Relaxed structures: Fe3CoB4

Biaxial strain was applied to Fe3CoB4 in the (001) plane. Positive strain is tensile. Indices refer to the conventional cell of the ordered crystal (Pm). The atoms and the rest of the lattice relaxed, so that the only stress is the imposed one.

Fe3CoB4 (Pm), -0.75% biaxial strain in the (001) plane, spin-polarized, relaxed in PBE (VASP):
{"group": "Pm", "cell": {"a": 3.941, "b": 2.948, "c": 5.416, "beta": 90.34}, "sites": [["B", "1a", 0.1245, 0, 0.9712], ["B", "1a", 0.3774, 0, 0.4605], ["B", "1b", 0.6159, 0.5, 0.5306], ["B", "1b", 0.8813, 0.5, 0.0372], ["Co", "1b", 0.3804, 0.5, 0.1747], ["Fe", "1a", 0.6225, 0, 0.8196], ["Fe", "1a", 0.8775, 0, 0.3248], ["Fe", "1b", 0.1206, 0.5, 0.6813]]}

Fe3CoB4 (Pm), -1.5% biaxial strain in the (001) plane, spin-polarized, relaxed in PBE (VASP):
{"group": "Pm", "cell": {"a": 3.911, "b": 2.926, "c": 5.463, "beta": 90.29}, "sites": [["B", "1a", 0.125, 0, 0.9711], ["B", "1a", 0.3766, 0, 0.4609], ["B", "1b", 0.6167, 0.5, 0.5305], ["B", "1b", 0.8805, 0.5, 0.0373], ["Co", "1b", 0.3811, 0.5, 0.1749], ["Fe", "1a", 0.6219, 0, 0.8195], ["Fe", "1a", 0.8784, 0, 0.3244], ["Fe", "1b", 0.1198, 0.5, 0.6815]]}

Fe3CoB4 (Pm), -2.25% biaxial strain in the (001) plane, spin-polarized, relaxed in PBE (VASP):
{"group": "Pm", "cell": {"a": 3.881, "b": 2.903, "c": 5.51, "beta": 90.24}, "sites": [["B", "1a", 0.1256, 0, 0.9709], ["B", "1a", 0.3758, 0, 0.4612], ["B", "1b", 0.6176, 0.5, 0.5304], ["B", "1b", 0.8797, 0.5, 0.0373], ["Co", "1b", 0.3817, 0.5, 0.1749], ["Fe", "1a", 0.6213, 0, 0.8195], ["Fe", "1a", 0.8791, 0, 0.3241], ["Fe", "1b", 0.1192, 0.5, 0.6817]]}

Fe3CoB4 (Pm), -2.25% biaxial strain in the (001) plane, other dimensions held, spin-polarized, relaxed in PBE (VASP):
{"group": "Pm", "cell": {"a": 3.881, "b": 2.903, "c": 5.369, "beta": 90.38}, "sites": [["B", "1a", 0.1256, 0, 0.9704], ["B", "1a", 0.376, 0, 0.461], ["B", "1b", 0.6177, 0.5, 0.5312], ["B", "1b", 0.8798, 0.5, 0.0371], ["Co", "1b", 0.3807, 0.5, 0.175], ["Fe", "1a", 0.6221, 0, 0.8202], ["Fe", "1a", 0.8779, 0, 0.324], ["Fe", "1b", 0.1202, 0.5, 0.6811]]}
